Computed properties of LiCuTa2O6 (R-3)

This crystal was derived from AgTaO3 (R3c) by replacing Ag by Li, then making a 2 + 2 superlattice of Li and Cu (0001) planes.

Method
The geometry is from PBEsol (420 eV cutoff) under symmetry constraints. Values from the machine-learned potential SevenNet-0+D3(BJ) and r2SCAN follow a separate relaxation.

Computing times, on virtual CPUs of a shared Intel Xeon (Granite Rapids) server
Method | k-points | One run
PBEsol | 5×5×5 | 92 s on 1 CPU
r2SCAN | 5×5×5 | 77 s on 1 CPU
SevenNet-0+D3(BJ) | n/a | under 1 s on 1 CPU
One run is the wall time to compute the 20-atom cell from scratch, at fixed geometry with those k-points, plus any analysis of its bands, orbitals and charges, which differs between methods.

Structure
The crystal is trigonal (R-3). Its primitive cell in extended XYZ format, in Å:
20
Lattice="5.169 0 0 -2.5845 4.4765 0 -2.5845 -1.4922 9.2885" pbc="T T T"
O -1.593 3.191 1.133
O -1.63 0.227 5.854
O 0.976 4.261 1.133
O 1.012 1.298 5.854
O 0.618 1.501 1.133
O -1.966 2.951 5.854
O -0.976 1.708 3.499
O -3.597 3.178 8.066
O 1.593 2.778 3.499
O 1.63 -0.227 8.066
O 1.967 -0.009 3.499
O -0.618 1.525 8.066
Cu 2.585 1.492 1.11
Cu 0 0 3.522
Li 0 2.984 6.244
Li -2.585 1.492 7.676
Ta -2.585 1.492 4.648
Ta 0 2.984 9.272
Ta 0 2.984 2.316
Ta 0 0 6.96

Properties
Band gap (eV): PBEsol gives 0.97, r2SCAN gives 1.09
Formation energy (eV/atom): PBEsol gives −2.404, SevenNet-0+D3(BJ) gives −2.409, r2SCAN gives −2.582
Volume per atom (Å³): PBEsol gives 10.75, SevenNet-0+D3(BJ) gives 10.92, r2SCAN gives 10.81
Bulk modulus (GPa): PBEsol gives 192, SevenNet-0+D3(BJ) gives 181

In PBEsol the gap is nearly direct in this ordered cell; the valence edge is mainly Cu d; the conduction edge is mainly Ta d.

Stability
At 0 K, PBEsol finds no imaginary vibration at the zone centre.